Crystal record: La5PbSiO12 (C2)

La5PbSiO12 was modelled from La5Sn2O12 (C2/m) by replacing Sn by Pb, then replacing 50% of the Pb by Si in an ordered pattern.

Method
The geometry is from PBEsol (our DFT code, 420 eV cutoff) under symmetry constraints. Values from the hybrid HSE06 (our DFT code) follow a separate relaxation.

Computing times, on virtual CPUs of a shared AMD EPYC server
Method | k-points | One run
PBEsol (our DFT code) | 6×6×5 | 2.6 min on 1 CPU
v2-sregTM (VASP) | 6×6×5 | not given
r2SCAN (our DFT code) | 6×6×5 | 2.3 min on 1 CPU
HSE06 (our DFT code) | 6×6×5 | 86 s on 12 CPUs
HSE12 (our DFT code) | 6×6×5 | 3.3 min on 8 CPUs
One run is the wall time to compute the 19-atom cell from scratch, at fixed geometry with those k-points, plus any analysis of its bands, orbitals and charges, which differs between methods.

HSE06 tends to make a metal's bands too wide and its moments too large, so a GGA is often nearer to measurement. The density of states is a broadened average over interpolated bands, and can be 20% or more from the value at the Fermi level itself.

Properties
Formation energy (eV/atom): PBEsol gives −2.867, HSE06 gives −2.842
Volume per atom (Å³): PBEsol gives 15.12, HSE06 gives 15.30
Bulk modulus (GPa): PBEsol gives 132
Density of states within 0.4 eV of E_F (states/eV per atom): PBEsol gives 0.61, HSE06 gives 0.35

It has no band gap in PBEsol, and the states at the Fermi level are mainly O p. It has none in HSE06 or HSE12 either. PBEsol in the program GPAW has no result, as it didn't converge within the allowed steps.

Stability
At 0 K, PBEsol finds no imaginary vibration at the zone centre.

Structure
The crystal is monoclinic (C2). Its primitive cell in extended XYZ format, in Å:
19
Lattice="6.4247 -3.0561 -0.0117 6.4247 3.0561 -0.0117 -2.2539 0 7.3182" pbc="T T T"
O 4.919 -2.723 4.927
O 5.677 -2.723 2.368
O 4.907 -0.168 4.879
O 5.689 -0.168 2.416
O 8.259 -1.584 0.546
O 2.377 1.499 6.735
O 2.336 -1.584 6.749
O 8.218 1.499 0.56
O 7.006 -1.492 4.18
O 3.29 1.403 3.049
O 3.59 -1.492 3.115
O 7.306 1.403 4.246
Si 5.298 -1.465 3.647
Pb 5.298 1.684 3.647
La 6.425 -2.984 -0.012
La 2.444 -0.049 4.862
La 8.152 -0.049 2.433
La 3.63 -0.088 1.043
La 6.966 -0.088 6.252